MgSn2Zn5Te8 (P3m1)

This crystal was modelled from MgCd2Zn5Se8 (P3m1; itself made from ZnSe by substitution) by replacing Se by Te, then replacing Cd by Sn.

PBE: plane-wave DFT (GPAW), gave the structure
HSE06@PBE: hybrid DFT (GPAW), at the PBE geometry
PET-MAD-S 1.6: machine-learned potential, relaxed for itself

Computing times, on virtual CPUs of a shared server
Method | k-points | One run
PBE (GPAW) | 7×7×1 | 3.9 min on 8 CPUs
HSE06@PBE (GPAW) | 4×4×1 | 5 min on 6 CPUs
PET-MAD-S 1.6 | n/a | under 1 s on 1 CPU
One run is the wall time to compute the 16-atom cell from scratch, at fixed geometry with those k-points, plus any analysis of its bands, orbitals and charges, which differs between methods.

A machine-learned potential finds that this structure, once disturbed, distorts and gains at least 37 meV per atom. Spin-orbit coupling is left out of the properties listed below, though the crystal holds Te.

data_MgSn2Zn5Te8
_symmetry_space_group_name_H-M 'P3m1'
_symmetry_Int_Tables_number 156
_cell_length_a 4.405
_cell_length_b 4.405
_cell_length_c 31.836
_cell_angle_alpha 90
_cell_angle_beta 90
_cell_angle_gamma 120
loop_
_atom_site_label
_atom_site_fract_x
_atom_site_fract_y
_atom_site_fract_z
Mg1 0.3333 0.6667 0.3876
Zn1 0 0 0.9996
Zn2 0.3333 0.6667 0.1111
Zn3 0 0 0.5043
Zn4 0.3333 0.6667 0.6158
Zn5 0.3333 0.6667 0.8877
Te1 0 0 0.0857
Te2 0.3333 0.6667 0.1971
Te3 0 0 0.3547
Te4 0.3333 0.6667 0.4783
Te5 0 0 0.5905
Te6 0.3333 0.6667 0.7018
Te7 0 0 0.8608
Te8 0.3333 0.6667 0.9737
Sn1 0 0 0.2485
Sn2 0 0 0.753

Method | Band gap (eV) | Formation energy (eV/atom) | Volume per atom (Å³)
PBE | 0.64 | −0.383 | 33.43
HSE06@PBE | 1.08 | n/a | n/a
PET-MAD-S 1.6 | n/a | −0.483 | 32.57

In PBE the gap is indirect; the valence edge is mainly Te p.

At 0 K, PET-MAD-S 1.6 finds it unstable, with imaginary vibration at the zone centre (down to 52i cm⁻¹).